Orthorhombic Zn3Ge3P4Cl4 from first principles

The starting structure is that of In3S4 (Fd-3m), with S replaced by equal parts of P and Cl and In replaced by equal parts of Zn and Ge in one ordered arrangement.

PBE: plane-wave DFT (VASP), gave the structure
SevenNet-0: machine-learned potential, relaxed for itself
PBEsol: plane-wave DFT (GPAW), at the PBE geometry

Computing times, on virtual CPUs of a shared server
Method | k-points | One run
PBE (VASP) | 5×5×5 | not given
PBEsol (GPAW) | 5×5×5 | 4.8 min on 2 CPUs
SevenNet-0 | n/a | under 1 s on 1 CPU
One run is the wall time to compute the 14-atom cell from scratch, at fixed geometry with those k-points, plus any analysis of its bands, orbitals and charges, which differs between methods.

A machine-learned potential finds that this structure, once disturbed, distorts and gains at least 88 meV per atom. The formation energy's elemental references include orthorhombic P.

The crystal is orthorhombic (Imm2). Its primitive cell in POSCAR format:
Zn3Ge3P4Cl4
1.0
-3.7781 4.0519 5.1481
3.7781 -4.0519 5.1481
3.7781 4.0519 -5.1481
P Cl Zn Ge
4 4 3 3
Direct
0.6571 0.3779 0.7208
0.1024 0.3108 0.2084
0.6571 0.9363 0.2792
0.1024 0.894 0.7916
0.1228 0.3947 0.7281
0.6666 0.3947 0.2719
0.1405 0.8605 0.28
0.5805 0.8605 0.72
0.1865 0.6865 0.5
0.3547 0.1073 0.2474
0.8599 0.1073 0.7526
0.8833 0.615 0.7318
0.8833 0.1515 0.2682
0.5531 0.5531 0

At 0 K, SevenNet-0 finds it unstable, with imaginary vibration at the zone centre (down to 28i cm⁻¹).

Method | Band gap (eV) | Formation energy (eV/atom) | Volume per atom (Å³)
PBE | 0.28 | −0.181 | 22.52
SevenNet-0 | n/a | −0.377 | 21.38
PBEsol | 0.19 | n/a | n/a

The PBE gap is so narrow that the bands may be crossed or inverted.